Monoclinic Sb6CrP2O16 from first principles

The starting structure is that of Bi6TiP2O16 (C2), with Ti replaced by Cr, and Bi replaced by Sb.

VASP relaxed the atoms and the lattice in PBE+U, with PBE PAW potentials (O, P, Cr_pv, Sb), a 520 eV cutoff, Gaussian smearing of 0.05 eV, U = 3.7 eV on Cr d and 5×5×5 k-points along the computed cell's own vectors. r2SCAN was run once at that geometry, with no U, from the same starting spins. Its potential for Cr has the 3p shell in the core. The spins are collinear and spin–orbit coupling is left out, so no moment has an orbital part. An atom's moment is the part within a sphere round it, so the atoms' moments needn't add up to the cell's. In a test, such moments on V to Ni lay typically 0.2 to 0.4 μB from measured ordered moments.

Computing times, on virtual CPUs of a shared Intel Xeon server
Method | k-points | Work | Runs | Total CPU time
PBE+U (VASP) | 5×5×5 | 1 cell of 25 atoms, relaxed | 8 | 8.7 h
r2SCAN (VASP) | 5×5×5 | 1 cell of 25 atoms, fixed geometry | 1 | 2.9 h
A total includes any relaxation, mostly from another method's geometry, and further runs for band edges, spin states, other properties or references, whose cells and meshes can differ.

In a metal, r2SCAN tends to overstate moments. The PBE+U formation energy is against the pure elements, each relaxed by the same method but with no U on Cr. It includes the fitted corrections of Wang et al. (2021) that the Materials Project uses: −0.687 eV for each O and −1.999 eV for each Cr. In a test on known compounds, such values lay typically 0.05 eV per atom from measured enthalpies, and over 0.18 in one case of ten. It doesn't show whether the crystal is stable against other compounds.

The crystal is monoclinic (C2). Its 25-atom cell in POSCAR format:
Sb6CrP2O16
1.0
0 -5.3958 0
-7.8262 2.6979 0.0576
0.004 2.6979 -8.3855
O P Cr Sb
16 2 1 6
Direct
0.6705 0.6671 0.2358
0.7676 0.3329 0.7642
0.6549 0.0416 0.3062
0.3071 0.9584 0.6938
0.55 0 0
0.5815 0.5824 0.6553
0.3438 0.4176 0.3447
0.4367 0.3679 0.0939
0.9749 0.6321 0.9061
0.0993 0.2618 0.5832
0.2543 0.7382 0.4168
0.8132 0.4094 0.358
0.0458 0.5906 0.642
0.1195 0.9981 0.3
0.8215 0.0019 0.7
0.0445 0 0
0.5597 0.4684 0.2485
0.8429 0.5316 0.7515
0.2104 0.5 0.5
0.9689 0.8176 0.4719
0.6794 0.1824 0.5281
0.2897 0.8652 0.188
0.2365 0.1348 0.812
0.6065 0.8439 0.8441
0.9185 0.1561 0.1559

Spin moments in μB, in the same order of atoms:
PBE+U: −0.02 −0.02 −0.03 −0.03 −0.11 −0.01 −0.01 −0.02 −0.02 −0.08 −0.08 −0.01 −0.01 −0.01 −0.01 −0.14 0.00 0.00 2.89 0.00 0.00 −0.08 −0.08 −0.01 −0.01
r2SCAN: −0.02 −0.02 −0.02 −0.02 −0.11 0.00 0.00 −0.02 −0.02 −0.08 −0.08 −0.01 −0.01 −0.01 −0.01 −0.14 0.00 0.00 2.76 0.00 0.00 −0.08 −0.08 −0.01 −0.01

Net spin moment of the 25-atom cell: PBE+U gives 2.00 μB, r2SCAN gives 2.00 μB
Formation energy: PBE+U gives −2.035 eV/atom
Volume: PBE+U gives 14.16 Å³ per atom

In PBE+U the state given has parallel spins, and no gap or one of under 0.1 eV. Its spins started with sizes of 4 μB on Cr. The crystal was relaxed from a start with parallel spins. No other order was tried, so the true one is left open. The relaxation kept the symmetry of the atoms and their starting spins. Any distortions of under 0.02 Å were then averaged out.